Pb6ZnS2Se5 (R3m)

Pb6ZnS2Se5 was derived from Cd6ZnS2Se5 (R3m; itself made from CdSe by substitution) by replacing Cd by Pb.

r2SCAN: meta-GGA DFT (our DFT code), gave the structure
HSE06: hybrid DFT (our DFT code), relaxed for itself
PBEsol: plane-wave DFT (our DFT code), relaxed for itself

Computing times, on virtual CPUs of a shared AMD EPYC server
Method | k-points | One run
r2SCAN (our DFT code) | 7×7×7 | 3 min on 2 CPUs
PBEsol (our DFT code) | 7×7×7 | 1.9 min on 2 CPUs
MS-PBEl (VASP) | 7×7×7 | not given
r2SCAN+SOC (our DFT code) | 7×7×7 | 4.8 min on 8 CPUs
PBE0 (our DFT code) | 4×4×4 | 1.7 min on 8 CPUs
HSE06 (our DFT code) | 4×4×4 | 82 s on 8 CPUs
One run is the wall time to compute the 14-atom cell from scratch, at fixed geometry with those k-points, plus any analysis of its bands, orbitals and charges, which differs between methods. Semilocal runs correct the energies, forces and stresses of PBE0 (our DFT code) and HSE06 (our DFT code) for a coarse k-mesh, and a single run's time leaves them out.

The cell's proportions changed by 36% as it relaxed. A machine-learned potential finds that this structure, once disturbed, distorts and gains at least 95 meV per atom. Spin-orbit coupling is left out of the properties listed below, though the crystal holds Pb. The formation energy's elemental references include the S8 molecule. The HSE06 k-mesh is coarse, which can put its gap about 0.1 eV off.

The crystal is trigonal, R3m (No. 160, hexagonal axes), with a = 4.101 Å, c = 99.803 Å. Its sites are S 3a (0, 0, 0.3982), 3a (0, 0, 0.2483); Zn 3a (0, 0, 0.1416); Se 3a (0, 0, 0.6826), 3a (0, 0, 0.1149), 3a (0, 0, 0.8141), 3a (0, 0, 0.5327), 3a (0, 0, 0.9651); Pb 3a (0, 0, 0.0004), 3a (0, 0, 0.7178), 3a (0, 0, 0.4329), 3a (0, 0, 0.8505), 3a (0, 0, 0.5679), 3a (0, 0, 0.2829).

Property | r2SCAN | HSE06 | PBEsol
Band gap (eV) | 0.98 | 1.33 | 0.56
Formation energy (eV/atom) | −0.521 | −0.466 | −0.352
Volume per atom (Å³) | 34.60 | 35.10 | 33.15
Harmonic-mean electron mass (m_e) | 0.758 | 0.746 | 0.773

In r2SCAN the gap is indirect; the valence edge is mainly Se p and S p. PBE0 typically makes a semiconductor's gap 0.5 eV too wide. The hybrid PBE0 in our DFT code disagrees on the band gap, giving 2.00 eV. Local-orbital LDA in the program CP2K disagrees on the harmonic-mean electron mass, giving 0.513 m_e.

At 0 K, r2SCAN finds a vibration that is very soft or unstable.